Relaxed structures: Ga3AlAs2Bi2

The amount of Si in Ga3AlAs2Bi2 was varied, by putting it in place of one Ga atom (site 3 of 3) in cells of 32 and 16 atoms. In each cell the atoms and the lattice relaxed.

Si substituting for Ga (site 3 of 3) in Ga3AlAs2Bi2 (Pm), 8.33% Si, relaxed in PBE (VASP):
32
Lattice="5.0063 0 7.047 -2.481 8.6383 7.0313 -2.481 -8.6383 7.0313" pbc="T T T"
Ga -1.066 -2.118 3.547
Si 2.405 0 3.506
Ga -1.066 2.118 3.547
Al 1.106 -2.126 6.969
Al 1.106 2.126 6.969
Ga -2.324 -4.302 7.091
Ga -2.328 0 7.088
Ga -2.324 4.302 7.091
As 0.035 -4.293 7.893
As 0.023 0 7.924
As 0.035 4.293 7.893
Ga -0.082 -4.292 10.503
Ga -0.135 0 10.535
Ga -0.082 4.292 10.503
Ga -3.592 -2.186 10.577
Ga -3.592 2.186 10.577
As -1.177 -6.535 11.405
Bi 2.544 -4.281 11.443
Bi 2.5 0 11.439
Bi 2.544 4.281 11.443
As -1.177 6.535 11.405
As -1.258 -2.15 11.457
As -1.258 2.15 11.457
Al -1.39 -2.176 14.028
Al -1.39 2.176 14.028
Ga -4.856 0 14.177
Bi 1.243 -6.452 14.934
Bi 1.242 -2.151 14.93
Bi 1.242 2.151 14.93
Bi 1.243 6.452 14.934
As -2.477 0 15.009
Bi 0.04 0 18.492

Si substituting for Ga (site 3 of 3) in Ga3AlAs2Bi2 (Pm), 16.7% Si, relaxed in PBE (VASP):
16
Lattice="0 8.6601 0 2.4916 -4.33 -7.0606 -4.9585 0 -7.052" pbc="T T T"
Ga -3.565 -2.191 -10.553
Ga -0.113 0 -10.64
Ga -3.565 2.191 -10.553
Si -0.128 4.33 -10.622
As -1.205 -2.188 -9.702
As -1.205 2.188 -9.702
Al -1.399 2.174 -7.116
Al -1.399 6.487 -7.116
Ga -4.841 0 -6.962
Ga -4.803 4.33 -6.993
Bi 1.218 -2.149 -6.195
As -2.464 0 -6.151
Bi 1.218 2.149 -6.195
As -2.453 4.33 -6.18
Bi 0.01 0 -2.637
Bi -0.001 4.33 -2.636
